Relaxed structures: ThAu2Al2

In ThAu2Al2, one Au atom in 12 (5-fold site) was replaced by Cu, Ag or Cd. All runs used one cell of 30 atoms, in which the atoms and the lattice relaxed.

ThAu2Al2 (Cmme), relaxed in r2SCAN:
{"group": "Cmme", "cell": {"a": 6.21, "b": 6.223, "c": 10.415}, "sites": [["Al", "4b", 0.25, 0, 0.5], ["Al", "4g", 0, 0.25, 0.1304], ["Au", "4a", 0.25, 0, 0], ["Au", "4g", 0, 0.25, 0.3702], ["Th", "4g", 0, 0.25, 0.7527]]}

ThAu2Al2 (Cmme), relaxed in PBEsol:
{"group": "Cmme", "cell": {"a": 6.177, "b": 6.19, "c": 10.33}, "sites": [["Al", "4b", 0.25, 0, 0.5], ["Al", "4g", 0, 0.25, 0.1306], ["Au", "4a", 0.25, 0, 0], ["Au", "4g", 0, 0.25, 0.3703], ["Th", "4g", 0, 0.25, 0.7524]]}

ThAu2Al2 (Cmme), relaxed in r2SCAN+D3(BJ):
{"group": "Cmme", "cell": {"a": 6.18, "b": 6.192, "c": 10.365}, "sites": [["Al", "4b", 0.25, 0, 0.5], ["Al", "4g", 0, 0.25, 0.1306], ["Au", "4a", 0.25, 0, 0], ["Au", "4g", 0, 0.25, 0.3702], ["Th", "4g", 0, 0.25, 0.7522]]}

Cu substituting for Au (5-fold site) in ThAu2Al2 (Cmme), 1 in 12, relaxed in r2SCAN:
{"group": "Cmm2", "cell": {"a": 6.194, "b": 18.613, "c": 10.374}, "sites": [["Al", "2a", 0, 0, 0.8692], ["Al", "2b", 0, 0.5, 0.1374], ["Al", "4c", 0.25, 0.25, 0.5005], ["Al", "4e", 0, 0.167, 0.1317], ["Al", "4e", 0, 0.3332, 0.8696], ["Al", "8f", 0.2395, 0.4202, 0.4953], ["Au", "2a", 0, 0, 0.6279], ["Au", "4c", 0.25, 0.25, 0.0001], ["Au", "4e", 0, 0.1653, 0.373], ["Au", "4e", 0, 0.3342, 0.6292], ["Au", "8f", 0.2495, 0.417, 0.0011], ["Cu", "2b", 0, 0.5, 0.3677], ["Th", "2a", 0, 0, 0.2497], ["Th", "2b", 0, 0.5, 0.7543], ["Th", "4e", 0, 0.1661, 0.7505], ["Th", "4e", 0, 0.3347, 0.2496]]}

Cu substituting for Au (5-fold site) in ThAu2Al2 (Cmme), 1 in 12, relaxed in PBEsol:
{"group": "Cmm2", "cell": {"a": 6.161, "b": 18.514, "c": 10.289}, "sites": [["Al", "2a", 0, 0, 0.869], ["Al", "2b", 0, 0.5, 0.1384], ["Al", "4c", 0.25, 0.25, 0.5005], ["Al", "4e", 0, 0.167, 0.1318], ["Al", "4e", 0, 0.3332, 0.8694], ["Al", "8f", 0.2398, 0.4202, 0.495], ["Au", "2a", 0, 0, 0.6278], ["Au", "4c", 0.25, 0.25, 0.0001], ["Au", "4e", 0, 0.1652, 0.3731], ["Au", "4e", 0, 0.3343, 0.6289], ["Au", "8f", 0.2492, 0.4171, 0.0014], ["Cu", "2b", 0, 0.5, 0.3681], ["Th", "2a", 0, 0, 0.2496], ["Th", "2b", 0, 0.5, 0.7541], ["Th", "4e", 0, 0.1661, 0.7503], ["Th", "4e", 0, 0.3344, 0.2497]]}

Cu substituting for Au (5-fold site) in ThAu2Al2 (Cmme), 1 in 12, relaxed in r2SCAN+D3(BJ):
{"group": "Cmm2", "cell": {"a": 6.165, "b": 18.519, "c": 10.321}, "sites": [["Al", "2a", 0, 0, 0.8691], ["Al", "2b", 0, 0.5, 0.1378], ["Al", "4c", 0.25, 0.25, 0.5004], ["Al", "4e", 0, 0.167, 0.1319], ["Al", "4e", 0, 0.3332, 0.8695], ["Al", "8f", 0.2394, 0.4203, 0.4952], ["Au", "2a", 0, 0, 0.6278], ["Au", "4c", 0.25, 0.25, 0.0001], ["Au", "4e", 0, 0.1652, 0.3731], ["Au", "4e", 0, 0.3342, 0.6291], ["Au", "8f", 0.2494, 0.417, 0.0012], ["Cu", "2b", 0, 0.5, 0.3677], ["Th", "2a", 0, 0, 0.25], ["Th", "2b", 0, 0.5, 0.7539], ["Th", "4e", 0, 0.1661, 0.7501], ["Th", "4e", 0, 0.3346, 0.25]]}

Ag substituting for Au (5-fold site) in ThAu2Al2 (Cmme), 1 in 12, relaxed in r2SCAN:
{"group": "Cmm2", "cell": {"a": 6.213, "b": 18.684, "c": 10.421}, "sites": [["Ag", "2b", 0, 0.5, 0.3706], ["Al", "2a", 0, 0, 0.8693], ["Al", "2b", 0, 0.5, 0.1295], ["Al", "4c", 0.25, 0.25, 0.5004], ["Al", "4e", 0, 0.1668, 0.1302], ["Al", "4e", 0, 0.3335, 0.8698], ["Al", "8f", 0.2484, 0.0842, 0.5005], ["Au", "2a", 0, 0, 0.6297], ["Au", "4c", 0.25, 0.25, 0.9997], ["Au", "4e", 0, 0.167, 0.3699], ["Au", "4e", 0, 0.3333, 0.6302], ["Au", "8f", 0.2494, 0.0834, 0.9997], ["Th", "2a", 0, 0, 0.2473], ["Th", "2b", 0, 0.5, 0.7524], ["Th", "4e", 0, 0.167, 0.7532], ["Th", "4e", 0, 0.333, 0.2468]]}

Ag substituting for Au (5-fold site) in ThAu2Al2 (Cmme), 1 in 12, relaxed in PBEsol:
{"group": "Cmm2", "cell": {"a": 6.179, "b": 18.581, "c": 10.335}, "sites": [["Ag", "2b", 0, 0.5, 0.3706], ["Al", "2a", 0, 0, 0.8692], ["Al", "2b", 0, 0.5, 0.1304], ["Al", "4c", 0.25, 0.25, 0.5003], ["Al", "4e", 0, 0.1667, 0.1304], ["Al", "4e", 0, 0.3335, 0.8696], ["Al", "8f", 0.249, 0.0839, 0.5003], ["Au", "2a", 0, 0, 0.6296], ["Au", "4c", 0.25, 0.25, 0.9997], ["Au", "4e", 0, 0.1668, 0.3701], ["Au", "4e", 0, 0.3333, 0.63], ["Au", "8f", 0.2496, 0.0834, 0.9998], ["Th", "2a", 0, 0, 0.2474], ["Th", "2b", 0, 0.5, 0.7523], ["Th", "4e", 0, 0.167, 0.7528], ["Th", "4e", 0, 0.333, 0.2471]]}

Ag substituting for Au (5-fold site) in ThAu2Al2 (Cmme), 1 in 12, relaxed in r2SCAN+D3(BJ):
{"group": "Cmm2", "cell": {"a": 6.183, "b": 18.588, "c": 10.369}, "sites": [["Ag", "2b", 0, 0.5, 0.3706], ["Al", "2a", 0, 0, 0.8692], ["Al", "2b", 0, 0.5, 0.1299], ["Al", "4c", 0.25, 0.25, 0.5004], ["Al", "4e", 0, 0.1668, 0.1304], ["Al", "4e", 0, 0.3335, 0.8696], ["Al", "8f", 0.2487, 0.0841, 0.5004], ["Au", "2a", 0, 0, 0.6297], ["Au", "4c", 0.25, 0.25, 0.9997], ["Au", "4e", 0, 0.1669, 0.37], ["Au", "4e", 0, 0.3333, 0.6301], ["Au", "8f", 0.2495, 0.0834, 0.9997], ["Th", "2a", 0, 0, 0.2477], ["Th", "2b", 0, 0.5, 0.752], ["Th", "4e", 0, 0.167, 0.7527], ["Th", "4e", 0, 0.3331, 0.2473]]}

Cd substituting for Au (5-fold site) in ThAu2Al2 (Cmme), 1 in 12, relaxed in r2SCAN:
{"group": "Cmm2", "cell": {"a": 6.216, "b": 18.733, "c": 10.458}, "sites": [["Al", "2a", 0, 0, 0.8693], ["Al", "2b", 0, 0.5, 0.1183], ["Al", "4c", 0.25, 0.25, 0.5014], ["Al", "4e", 0, 0.1674, 0.1308], ["Al", "4e", 0, 0.3332, 0.8702], ["Al", "8f", 0.2433, 0.086, 0.5037], ["Au", "2a", 0, 0, 0.6302], ["Au", "4c", 0.25, 0.25, 0.0003], ["Au", "4e", 0, 0.1678, 0.3698], ["Au", "4e", 0, 0.3332, 0.6308], ["Au", "8f", 0.2464, 0.0845, 0.9985], ["Cd", "2b", 0, 0.5, 0.3648], ["Th", "2a", 0, 0, 0.2463], ["Th", "2b", 0, 0.5, 0.7542], ["Th", "4e", 0, 0.1675, 0.7541], ["Th", "4e", 0, 0.3328, 0.2467]]}

Cd substituting for Au (5-fold site) in ThAu2Al2 (Cmme), 1 in 12, relaxed in PBEsol:
{"group": "Cmm2", "cell": {"a": 6.183, "b": 18.62, "c": 10.374}, "sites": [["Al", "2a", 0, 0, 0.8693], ["Al", "2b", 0, 0.5, 0.1187], ["Al", "4c", 0.25, 0.25, 0.5012], ["Al", "4e", 0, 0.1674, 0.1313], ["Al", "4e", 0, 0.3332, 0.8698], ["Al", "8f", 0.2444, 0.0855, 0.5035], ["Au", "2a", 0, 0, 0.6303], ["Au", "4c", 0.25, 0.25, 0.0003], ["Au", "4e", 0, 0.1675, 0.37], ["Au", "4e", 0, 0.3332, 0.6306], ["Au", "8f", 0.2463, 0.0846, 0.9987], ["Cd", "2b", 0, 0.5, 0.3641], ["Th", "2a", 0, 0, 0.2463], ["Th", "2b", 0, 0.5, 0.7542], ["Th", "4e", 0, 0.1674, 0.7537], ["Th", "4e", 0, 0.3328, 0.2471]]}

Cd substituting for Au (5-fold site) in ThAu2Al2 (Cmme), 1 in 12, relaxed in r2SCAN+D3(BJ):
{"group": "Cmm2", "cell": {"a": 6.187, "b": 18.634, "c": 10.405}, "sites": [["Al", "2a", 0, 0, 0.8692], ["Al", "2b", 0, 0.5, 0.1188], ["Al", "4c", 0.25, 0.25, 0.5013], ["Al", "4e", 0, 0.1674, 0.131], ["Al", "4e", 0, 0.3332, 0.8699], ["Al", "8f", 0.2438, 0.0858, 0.5036], ["Au", "2a", 0, 0, 0.6303], ["Au", "4c", 0.25, 0.25, 0.0003], ["Au", "4e", 0, 0.1676, 0.3699], ["Au", "4e", 0, 0.3332, 0.6307], ["Au", "8f", 0.2465, 0.0845, 0.9986], ["Cd", "2b", 0, 0.5, 0.3648], ["Th", "2a", 0, 0, 0.2468], ["Th", "2b", 0, 0.5, 0.7538], ["Th", "4e", 0, 0.1675, 0.7536], ["Th", "4e", 0, 0.3329, 0.2472]]}
